Relaxed structures: InSb

In InSb, a fraction x of the Sb atoms was replaced by N. Every composition used one cell of 8 atoms with 4 of these sites, and the atoms and the lattice relaxed.

InSb (F-43m), relaxed in PBEsol (our DFT code):
{"group": "F-43m", "cell": {"a": 6.519}, "sites": [["In", "4a", 0, 0, 0], ["Sb", "4d", 0.25, 0.25, 0.75]]}

In4Sb3N (P-43m), relaxed in PBEsol (our DFT code):
{"group": "P-43m", "cell": {"a": 6.127}, "sites": [["In", "4e", 0.2117, 0.2117, 0.2117], ["N", "1a", 0, 0, 0], ["Sb", "3c", 0, 0.5, 0.5]]}

In4Sb3N (P-43m), relaxed in LDA (SIESTA):
{"group": "P-43m", "cell": {"a": 6.1}, "sites": [["In", "4e", 0.2127, 0.2127, 0.2127], ["N", "1a", 0, 0, 0], ["Sb", "3c", 0, 0.5, 0.5]]}

In2SbN (P-4m2), relaxed in PBEsol (our DFT code):
{"group": "P-4m2", "cell": {"a": 3.785, "c": 6.588}, "sites": [["In", "2g", 0, 0.5, 0.3294], ["N", "1c", 0.5, 0.5, 0.5], ["Sb", "1a", 0, 0, 0]]}

In2SbN (P-4m2), relaxed in LDA (SIESTA):
{"group": "P-4m2", "cell": {"a": 3.854, "c": 6.312}, "sites": [["In", "2g", 0, 0.5, 0.3258], ["N", "1c", 0.5, 0.5, 0.5], ["Sb", "1a", 0, 0, 0]]}

In4SbN3 (P-43m), relaxed in PBEsol (our DFT code):
{"group": "P-43m", "cell": {"a": 5.372}, "sites": [["In", "4e", 0.2826, 0.2826, 0.2826], ["N", "3c", 0, 0.5, 0.5], ["Sb", "1a", 0, 0, 0]]}

In4SbN3 (P-43m), relaxed in r2SCAN (VASP):
{"group": "P-43m", "cell": {"a": 5.397}, "sites": [["In", "4e", 0.2813, 0.2813, 0.2813], ["N", "3c", 0, 0.5, 0.5], ["Sb", "1a", 0, 0, 0]]}

In4SbN3 (P-43m), relaxed in LDA (SIESTA):
{"group": "P-43m", "cell": {"a": 5.355}, "sites": [["In", "4e", 0.2824, 0.2824, 0.2824], ["N", "3c", 0, 0.5, 0.5], ["Sb", "1a", 0, 0, 0]]}

InN (F-43m), relaxed in PBEsol (our DFT code):
{"group": "F-43m", "cell": {"a": 4.987}, "sites": [["In", "4a", 0, 0, 0], ["N", "4d", 0.25, 0.25, 0.75]]}

InN (F-43m), relaxed in LDA (SIESTA):
{"group": "F-43m", "cell": {"a": 4.971}, "sites": [["In", "4a", 0, 0, 0], ["N", "4d", 0.25, 0.25, 0.75]]}
